Relaxed structures: Ta3Nb5C4

In Ta3Nb5C4, one Ta atom in 12 (site 1 of 3) was replaced by Sc, Hf or W. All runs used one cell of 48 atoms, in which the atoms and the lattice relaxed.

Ta3Nb5C4 (P3m1), relaxed in r2SCAN:
{"group": "P3m1", "cell": {"a": 3.125, "c": 19.874}, "sites": [["C", "1a", 0, 0, 0.2489], ["C", "1a", 0, 0, 0.5011], ["C", "1a", 0, 0, 0.7502], ["C", "1a", 0, 0, 0.9992], ["Nb", "1b", "1/3", "2/3", 0.4376], ["Nb", "1b", "1/3", "2/3", 0.6873], ["Nb", "1c", "2/3", "1/3", 0.0628], ["Nb", "1c", "2/3", "1/3", 0.3125], ["Nb", "1c", "2/3", "1/3", 0.8131], ["Ta", "1b", "1/3", "2/3", 0.1868], ["Ta", "1b", "1/3", "2/3", 0.9372], ["Ta", "1c", "2/3", "1/3", 0.5632]]}

Ta3Nb5C4 (P3m1), relaxed in PBEsol:
{"group": "P3m1", "cell": {"a": 3.104, "c": 19.76}, "sites": [["C", "1a", 0, 0, 0.2492], ["C", "1a", 0, 0, 0.5008], ["C", "1a", 0, 0, 0.7502], ["C", "1a", 0, 0, 0.9994], ["Nb", "1b", "1/3", "2/3", 0.0627], ["Nb", "1b", "1/3", "2/3", 0.3125], ["Nb", "1b", "1/3", "2/3", 0.8128], ["Nb", "1c", "2/3", "1/3", 0.4376], ["Nb", "1c", "2/3", "1/3", 0.6875], ["Ta", "1b", "1/3", "2/3", 0.5632], ["Ta", "1c", "2/3", "1/3", 0.1869], ["Ta", "1c", "2/3", "1/3", 0.9372]]}

Sc substituting for Ta (site 1 of 3) in Ta3Nb5C4 (P3m1), 1 in 12, relaxed in r2SCAN:
{"group": "P3m1", "cell": {"a": 6.256, "c": 19.917}, "sites": [["C", "1b", "1/3", "2/3", 0.0002], ["C", "1b", "1/3", "2/3", 0.2511], ["C", "1b", "1/3", "2/3", 0.4992], ["C", "1b", "1/3", "2/3", 0.7506], ["C", "3d", 0.3332, 0.1666, 0.7507], ["C", "3d", 0.3332, 0.1666, 0.2505], ["C", "3d", 0.3333, 0.1667, 0.4992], ["C", "3d", 0.3406, 0.1703, 0.9991], ["Nb", "1a", 0, 0, 0.3133], ["Nb", "1a", 0, 0, 0.5625], ["Nb", "1c", "2/3", "1/3", 0.1855], ["Nb", "1c", "2/3", "1/3", 0.6874], ["Nb", "1c", "2/3", "1/3", 0.9349], ["Nb", "3d", 0.1658, 0.3315, 0.9369], ["Nb", "3d", 0.1666, 0.3333, 0.6873], ["Nb", "3d", 0.1682, 0.3363, 0.1885], ["Nb", "3d", 0.5, 0, 0.5626], ["Nb", "3d", 0.5006, 0.0012, 0.3132], ["Sc", "1a", 0, 0, 0.0659], ["Ta", "1a", 0, 0, 0.8126], ["Ta", "1c", "2/3", "1/3", 0.4373], ["Ta", "3d", 0.0001, 0.5001, 0.0617], ["Ta", "3d", 0.0002, 0.5001, 0.8128], ["Ta", "3d", 0.1667, 0.3333, 0.4372]]}

Sc substituting for Ta (site 1 of 3) in Ta3Nb5C4 (P3m1), 1 in 12, relaxed in PBEsol:
{"group": "P3m1", "cell": {"a": 6.214, "c": 19.79}, "sites": [["C", "1b", "1/3", "2/3", 0.2512], ["C", "1b", "1/3", "2/3", 0.4994], ["C", "1b", "1/3", "2/3", 0.7504], ["C", "1b", "1/3", "2/3", 0], ["C", "3d", 0.3331, 0.1666, 0.2504], ["C", "3d", 0.3332, 0.1666, 0.7504], ["C", "3d", 0.3334, 0.1667, 0.4994], ["C", "3d", 0.3398, 0.1699, 0.9991], ["Nb", "1a", 0, 0, 0.313], ["Nb", "1a", 0, 0, 0.5625], ["Nb", "1c", "2/3", "1/3", 0.1859], ["Nb", "1c", "2/3", "1/3", 0.6874], ["Nb", "1c", "2/3", "1/3", 0.9351], ["Nb", "3d", 0, 0.5, 0.5625], ["Nb", "3d", 0.1657, 0.3314, 0.9371], ["Nb", "3d", 0.1667, 0.3334, 0.6873], ["Nb", "3d", 0.1684, 0.3369, 0.1887], ["Nb", "3d", 0.5007, 0.0014, 0.3131], ["Sc", "1a", 0, 0, 0.066], ["Ta", "1a", 0, 0, 0.8125], ["Ta", "1c", "2/3", "1/3", 0.4373], ["Ta", "3d", 0.0002, 0.5001, 0.8127], ["Ta", "3d", 0.1666, 0.3333, 0.4372], ["Ta", "3d", 0.5, 0.0001, 0.0618]]}

Hf substituting for Ta (site 1 of 3) in Ta3Nb5C4 (P3m1), 1 in 12, relaxed in r2SCAN:
{"group": "P3m1", "cell": {"a": 6.258, "c": 19.912}, "sites": [["C", "1b", "1/3", "2/3", 0.0002], ["C", "1b", "1/3", "2/3", 0.251], ["C", "1b", "1/3", "2/3", 0.4992], ["C", "1b", "1/3", "2/3", 0.7507], ["C", "3d", 0.3332, 0.1666, 0.7506], ["C", "3d", 0.3334, 0.1667, 0.2505], ["C", "3d", 0.3334, 0.1667, 0.4992], ["C", "3d", 0.338, 0.169, 0.9994], ["Hf", "1a", 0, 0, 0.0653], ["Nb", "1a", 0, 0, 0.3133], ["Nb", "1a", 0, 0, 0.5625], ["Nb", "1c", "2/3", "1/3", 0.1863], ["Nb", "1c", "2/3", "1/3", 0.6873], ["Nb", "1c", "2/3", "1/3", 0.9356], ["Nb", "3d", 0, 0.5, 0.5625], ["Nb", "3d", 0.1665, 0.333, 0.9366], ["Nb", "3d", 0.1667, 0.3333, 0.6873], ["Nb", "3d", 0.1677, 0.3354, 0.1884], ["Nb", "3d", 0.5004, 0.0009, 0.3133], ["Ta", "1a", 0, 0, 0.8126], ["Ta", "1c", "2/3", "1/3", 0.4372], ["Ta", "3d", 0.0001, 0.5001, 0.8126], ["Ta", "3d", 0.0002, 0.5001, 0.062], ["Ta", "3d", 0.1667, 0.3333, 0.4372]]}

Hf substituting for Ta (site 1 of 3) in Ta3Nb5C4 (P3m1), 1 in 12, relaxed in PBEsol:
{"group": "P3m1", "cell": {"a": 6.217, "c": 19.79}, "sites": [["C", "1b", "1/3", "2/3", 0], ["C", "1b", "1/3", "2/3", 0.2512], ["C", "1b", "1/3", "2/3", 0.4994], ["C", "1b", "1/3", "2/3", 0.7504], ["C", "3d", 0.3332, 0.1666, 0.7503], ["C", "3d", 0.3333, 0.1667, 0.2505], ["C", "3d", 0.3334, 0.1667, 0.4994], ["C", "3d", 0.3376, 0.1688, 0.9993], ["Hf", "1a", 0, 0, 0.0655], ["Nb", "1a", 0, 0, 0.313], ["Nb", "1a", 0, 0, 0.5624], ["Nb", "1c", "2/3", "1/3", 0.1866], ["Nb", "1c", "2/3", "1/3", 0.6873], ["Nb", "1c", "2/3", "1/3", 0.9358], ["Nb", "3d", 0, 0.5, 0.5625], ["Nb", "3d", 0.1664, 0.3328, 0.9367], ["Nb", "3d", 0.1667, 0.3333, 0.6873], ["Nb", "3d", 0.1679, 0.3358, 0.1886], ["Nb", "3d", 0.5005, 0.001, 0.3132], ["Ta", "1a", 0, 0, 0.8125], ["Ta", "1c", "2/3", "1/3", 0.4373], ["Ta", "3d", 0.0001, 0.5001, 0.8125], ["Ta", "3d", 0.0004, 0.5002, 0.062], ["Ta", "3d", 0.1667, 0.3333, 0.4372]]}

W substituting for Ta (site 1 of 3) in Ta3Nb5C4 (P3m1), 1 in 12, relaxed in r2SCAN:
{"group": "P3m1", "cell": {"a": 6.245, "c": 19.832}, "sites": [["C", "1b", "1/3", "2/3", 0.0012], ["C", "1b", "1/3", "2/3", 0.2489], ["C", "1b", "1/3", "2/3", 0.4987], ["C", "1b", "1/3", "2/3", 0.7515], ["C", "3d", 0.3313, 0.1656, 0.0017], ["C", "3d", 0.3331, 0.1665, 0.2491], ["C", "3d", 0.3333, 0.1666, 0.4987], ["C", "3d", 0.3335, 0.1667, 0.7515], ["Nb", "1a", 0, 0, 0.3119], ["Nb", "1a", 0, 0, 0.5623], ["Nb", "1c", "2/3", "1/3", 0.1871], ["Nb", "1c", "2/3", "1/3", 0.6878], ["Nb", "1c", "2/3", "1/3", 0.9385], ["Nb", "3d", 0.0005, 0.5003, 0.312], ["Nb", "3d", 0.1661, 0.3323, 0.1857], ["Nb", "3d", 0.1665, 0.333, 0.9379], ["Nb", "3d", 0.1666, 0.3333, 0.6879], ["Nb", "3d", 0.5, 0, 0.5624], ["Ta", "1a", 0, 0, 0.8138], ["Ta", "1c", "2/3", "1/3", 0.4365], ["Ta", "3d", 0.1667, 0.3333, 0.4364], ["Ta", "3d", 0.5001, 0.0001, 0.8138], ["Ta", "3d", 0.5001, 0.0001, 0.0632], ["W", "1a", 0, 0, 0.0611]]}

W substituting for Ta (site 1 of 3) in Ta3Nb5C4 (P3m1), 1 in 12, relaxed in PBEsol:
{"group": "P3m1", "cell": {"a": 6.205, "c": 19.718}, "sites": [["C", "1b", "1/3", "2/3", 0.001], ["C", "1b", "1/3", "2/3", 0.2489], ["C", "1b", "1/3", "2/3", 0.499], ["C", "1b", "1/3", "2/3", 0.7512], ["C", "3d", 0.3313, 0.1656, 0.0015], ["C", "3d", 0.3331, 0.1665, 0.2491], ["C", "3d", 0.3333, 0.1666, 0.499], ["C", "3d", 0.3334, 0.1667, 0.7512], ["Nb", "1a", 0, 0, 0.3118], ["Nb", "1a", 0, 0, 0.5623], ["Nb", "1c", "2/3", "1/3", 0.1873], ["Nb", "1c", "2/3", "1/3", 0.6878], ["Nb", "1c", "2/3", "1/3", 0.9387], ["Nb", "3d", 0.0005, 0.5003, 0.3118], ["Nb", "3d", 0.1661, 0.3322, 0.1859], ["Nb", "3d", 0.1665, 0.3331, 0.9381], ["Nb", "3d", 0.1667, 0.3333, 0.6879], ["Nb", "3d", 0.5, 0, 0.5623], ["Ta", "1a", 0, 0, 0.8137], ["Ta", "1c", "2/3", "1/3", 0.4365], ["Ta", "3d", 0.1667, 0.3333, 0.4365], ["Ta", "3d", 0.5001, 0.0001, 0.0633], ["Ta", "3d", 0.5001, 0.0001, 0.8137], ["W", "1a", 0, 0, 0.061]]}
